Relaxed structures: WSi2

Biaxial strain was applied to WSi2 in the (100) plane. Positive strain is tensile. The atoms and the rest of the lattice relaxed, so that the only stress is the imposed one.

WSi2 (I4/mmm), relaxed in PBEsol (Quantum ESPRESSO):
{"group": "I4/mmm", "cell": {"a": 3.202, "c": 7.814}, "sites": [["Si", "4e", 0, 0, 0.3345], ["W", "2a", 0, 0, 0]]}

WSi2 (I4/mmm), -0.5% biaxial strain in the (100) plane, relaxed in PBEsol (Quantum ESPRESSO):
{"group": "Immm", "cell": {"a": 3.186, "b": 3.21, "c": 7.775}, "sites": [["Si", "4i", 0, 0, 0.3343], ["W", "2a", 0, 0, 0]]}

WSi2 (I4/mmm), -1% biaxial strain in the (100) plane, relaxed in PBEsol (Quantum ESPRESSO):
{"group": "Immm", "cell": {"a": 3.17, "b": 3.219, "c": 7.736}, "sites": [["Si", "4i", 0, 0, 0.3342], ["W", "2a", 0, 0, 0]]}

WSi2 (I4/mmm), -1.5% biaxial strain in the (100) plane, relaxed in PBEsol (Quantum ESPRESSO):
{"group": "Immm", "cell": {"a": 3.154, "b": 3.227, "c": 7.697}, "sites": [["Si", "4i", 0, 0, 0.3341], ["W", "2a", 0, 0, 0]]}

WSi2 (I4/mmm), -1.5% biaxial strain in the (100) plane, other dimensions held, relaxed in PBEsol (Quantum ESPRESSO):
{"group": "Immm", "cell": {"a": 3.154, "b": 3.202, "c": 7.697}, "sites": [["Si", "4i", 0, 0, 0.334], ["W", "2a", 0, 0, 0]]}
